Relaxed structures: Ba2V2O7

In Ba2V2O7, every Ba atom was replaced by Mg, Ca or Sr. Each began in the structure of Ba2V2O7, and the atoms and the lattice relaxed within its symmetry.

Ba2V2O7 (C2/m), relaxed in PBEsol:
{"group": "C2/m", "cell": {"a": 7.925, "b": 10.107, "c": 5.038, "beta": 100.23}, "sites": [["Ba", "4g", 0, 0.2974, 0], ["O", "2c", 0, 0, 0.5], ["O", "4i", 0.1425, 0.5, 0.2854], ["O", "8j", 0.2409, 0.1373, 0.2458], ["V", "4i", 0.2136, 0, 0.4255]]}

Mg2V2O7 (C2/m), relaxed in r2SCAN:
{"group": "C2/m", "cell": {"a": 6.379, "b": 8.611, "c": 4.94, "beta": 102.48}, "sites": [["Mg", "4g", 0, 0.315, 0], ["O", "2c", 0, 0, 0.5], ["O", "4i", 0.0816, 0.5, 0.2778], ["O", "8j", 0.2302, 0.165, 0.2063], ["V", "4i", 0.2449, 0, 0.3963]]}

Ca2V2O7 (C2/m), relaxed in r2SCAN:
{"group": "C2/m", "cell": {"a": 7.222, "b": 9.258, "c": 4.951, "beta": 102.29}, "sites": [["Ca", "4g", 0, 0.3053, 0], ["O", "2c", 0, 0, 0.5], ["O", "4i", 0.1136, 0.5, 0.2876], ["O", "8j", 0.241, 0.1504, 0.2228], ["V", "4i", 0.225, 0, 0.4106]]}

Sr2V2O7 (C2/m), relaxed in PBEsol:
{"group": "C2/m", "cell": {"a": 7.546, "b": 9.684, "c": 4.985, "beta": 101.47}, "sites": [["O", "2c", 0, 0, 0.5], ["O", "4i", 0.1261, 0.5, 0.291], ["O", "8j", 0.2402, 0.1436, 0.2304], ["Sr", "4g", 0, 0.3023, 0], ["V", "4i", 0.2188, 0, 0.4149]]}

Sr2V2O7 (C2/m), held on the lattice of Ba2V2O7, relaxed in r2SCAN:
{"group": "C2/m", "cell": {"a": 8.005, "b": 10.13, "c": 5.053, "beta": 99.84}, "sites": [["O", "2c", 0, 0, 0.5], ["O", "4i", 0.1408, 0.5, 0.3027], ["O", "8j", 0.2325, 0.1372, 0.2279], ["Sr", "4g", 0, 0.3084, 0], ["V", "4i", 0.2103, 0, 0.4127]]}

Sr2V2O7 (C2/m), held on the lattice of Ba2V2O7, relaxed in PBEsol:
{"group": "C2/m", "cell": {"a": 7.925, "b": 10.107, "c": 5.038, "beta": 100.23}, "sites": [["O", "2c", 0, 0, 0.5], ["O", "4i", 0.1383, 0.5, 0.3018], ["O", "8j", 0.2324, 0.1378, 0.2259], ["Sr", "4g", 0, 0.3094, 0], ["V", "4i", 0.2107, 0, 0.4112]]}
